Relaxed structures: Zn5S4Te

In Zn5S4Te, every Zn atom was replaced by Be or Mg. Each began in the structure of Zn5S4Te, and the atoms and the lattice relaxed within its symmetry.

Zn5S4Te (I-4m2), relaxed in LDA (our DFT code):
{"group": "I-4m2", "cell": {"a": 3.858, "c": 26.997}, "sites": [["S", "4f", 0, 0.5, 0.0472], ["S", "4f", 0, 0.5, 0.6417], ["Te", "2c", 0, 0.5, 0.25], ["Zn", "2b", 0, 0, 0.5], ["Zn", "4e", 0, 0, 0.0944], ["Zn", "4e", 0, 0, 0.311]]}

Zn5S4Te (I-4m2), relaxed in r2SCAN+D3(BJ) (our DFT code):
{"group": "I-4m2", "cell": {"a": 3.91, "c": 27.302}, "sites": [["S", "4f", 0, 0.5, 0.0472], ["S", "4f", 0, 0.5, 0.6416], ["Te", "2c", 0, 0.5, 0.25], ["Zn", "2b", 0, 0, 0.5], ["Zn", "4e", 0, 0, 0.0943], ["Zn", "4e", 0, 0, 0.311]]}

Zn5S4Te (I-4m2), relaxed in PBE0-1/3 (our DFT code):
{"group": "I-4m2", "cell": {"a": 3.941, "c": 27.631}, "sites": [["S", "4f", 0, 0.5, 0.0472], ["S", "4f", 0, 0.5, 0.6418], ["Te", "2c", 0, 0.5, 0.25], ["Zn", "2b", 0, 0, 0.5], ["Zn", "4e", 0, 0, 0.0944], ["Zn", "4e", 0, 0, 0.3107]]}

Zn5S4Te (I-4m2), relaxed in HSE06 (VASP):
{"group": "I-4m2", "cell": {"a": 3.952, "c": 27.709}, "sites": [["S", "4f", 0, 0.5, 0.0472], ["S", "4f", 0, 0.5, 0.6418], ["Te", "2c", 0, 0.5, 0.25], ["Zn", "2b", 0, 0, 0.5], ["Zn", "4e", 0, 0, 0.0944], ["Zn", "4e", 0, 0, 0.3106]]}

Zn5S4Te (I-4m2), relaxed in rev-vdW-DF2 (CP2K):
{"group": "I-4m2", "cell": {"a": 3.966, "c": 27.618}, "sites": [["S", "4f", 0, 0.5, 0.0473], ["S", "4f", 0, 0.5, 0.6415], ["Te", "2c", 0, 0.5, 0.25], ["Zn", "2b", 0, 0, 0.5], ["Zn", "4e", 0, 0, 0.0946], ["Zn", "4e", 0, 0, 0.3114]]}

Zn5S4Te (I-4m2), relaxed in PBEsol+D3 (SIESTA):
{"group": "I-4m2", "cell": {"a": 3.892, "c": 27.283}, "sites": [["S", "4f", 0, 0.5, 0.047], ["S", "4f", 0, 0.5, 0.6412], ["Te", "2c", 0, 0.5, 0.25], ["Zn", "2b", 0, 0, 0.5], ["Zn", "4e", 0, 0, 0.0941], ["Zn", "4e", 0, 0, 0.3117]]}

Be5S4Te (I-4m2), relaxed in r2SCAN (our DFT code):
{"group": "I-4m2", "cell": {"a": 3.568, "c": 25.025}, "sites": [["Be", "2b", 0, 0, 0.5], ["Be", "4e", 0, 0, 0.0944], ["Be", "4e", 0, 0, 0.3117], ["S", "4f", 0, 0.5, 0.0472], ["S", "4f", 0, 0.5, 0.6417], ["Te", "2c", 0, 0.5, 0.25]]}

Be5S4Te (I-4m2), relaxed in PBEsol (VASP):
{"group": "I-4m2", "cell": {"a": 3.546, "c": 24.859}, "sites": [["Be", "2b", 0, 0, 0.5], ["Be", "4e", 0, 0, 0.0943], ["Be", "4e", 0, 0, 0.3119], ["S", "4f", 0, 0.5, 0.0472], ["S", "4f", 0, 0.5, 0.6416], ["Te", "2c", 0, 0.5, 0.25]]}

Be5S4Te (I-4m2), relaxed in LDA (our DFT code):
{"group": "I-4m2", "cell": {"a": 3.512, "c": 24.628}, "sites": [["Be", "2b", 0, 0, 0.5], ["Be", "4e", 0, 0, 0.0944], ["Be", "4e", 0, 0, 0.3119], ["S", "4f", 0, 0.5, 0.0472], ["S", "4f", 0, 0.5, 0.6417], ["Te", "2c", 0, 0.5, 0.25]]}

Be5S4Te (I-4m2), relaxed in HSE06 (VASP):
{"group": "I-4m2", "cell": {"a": 3.552, "c": 24.942}, "sites": [["Be", "2b", 0, 0, 0.5], ["Be", "4e", 0, 0, 0.0944], ["Be", "4e", 0, 0, 0.3117], ["S", "4f", 0, 0.5, 0.0472], ["S", "4f", 0, 0.5, 0.6418], ["Te", "2c", 0, 0.5, 0.25]]}

Mg5S4Te (I-4m2), relaxed in r2SCAN (our DFT code):
{"group": "I-4m2", "cell": {"a": 4.14, "c": 28.718}, "sites": [["Mg", "2b", 0, 0, 0.5], ["Mg", "4e", 0, 0, 0.0934], ["Mg", "4e", 0, 0, 0.3121], ["S", "4f", 0, 0.5, 0.0467], ["S", "4f", 0, 0.5, 0.6404], ["Te", "2c", 0, 0.5, 0.25]]}

Mg5S4Te (I-4m2), relaxed in LDA (our DFT code):
{"group": "I-4m2", "cell": {"a": 4.094, "c": 28.253}, "sites": [["Mg", "2b", 0, 0, 0.5], ["Mg", "4e", 0, 0, 0.0934], ["Mg", "4e", 0, 0, 0.3122], ["S", "4f", 0, 0.5, 0.0467], ["S", "4f", 0, 0.5, 0.6403], ["Te", "2c", 0, 0.5, 0.25]]}

Mg5S4Te (I-4m2), relaxed in r2SCAN+D3(BJ) (our DFT code):
{"group": "I-4m2", "cell": {"a": 4.122, "c": 28.505}, "sites": [["Mg", "2b", 0, 0, 0.5], ["Mg", "4e", 0, 0, 0.0934], ["Mg", "4e", 0, 0, 0.3122], ["S", "4f", 0, 0.5, 0.0467], ["S", "4f", 0, 0.5, 0.6403], ["Te", "2c", 0, 0.5, 0.25]]}

Mg5S4Te (I-4m2), relaxed in TM (VASP):
{"group": "I-4m2", "cell": {"a": 4.126, "c": 28.449}, "sites": [["Mg", "2b", 0, 0, 0.5], ["Mg", "4e", 0, 0, 0.0933], ["Mg", "4e", 0, 0, 0.3124], ["S", "4f", 0, 0.5, 0.0467], ["S", "4f", 0, 0.5, 0.6401], ["Te", "2c", 0, 0.5, 0.25]]}

Mg5S4Te (I-4m2), relaxed in PBE0-1/3 (our DFT code):
{"group": "I-4m2", "cell": {"a": 4.128, "c": 28.691}, "sites": [["Mg", "2b", 0, 0, 0.5], ["Mg", "4e", 0, 0, 0.0935], ["Mg", "4e", 0, 0, 0.312], ["S", "4f", 0, 0.5, 0.0468], ["S", "4f", 0, 0.5, 0.6404], ["Te", "2c", 0, 0.5, 0.25]]}

Mg5S4Te (I-4m2), relaxed in PBEsol+D3 (SIESTA):
{"group": "I-4m2", "cell": {"a": 4.129, "c": 28.531}, "sites": [["Mg", "2b", 0, 0, 0.5], ["Mg", "4e", 0, 0, 0.0936], ["Mg", "4e", 0, 0, 0.312], ["S", "4f", 0, 0.5, 0.0468], ["S", "4f", 0, 0.5, 0.6405], ["Te", "2c", 0, 0.5, 0.25]]}
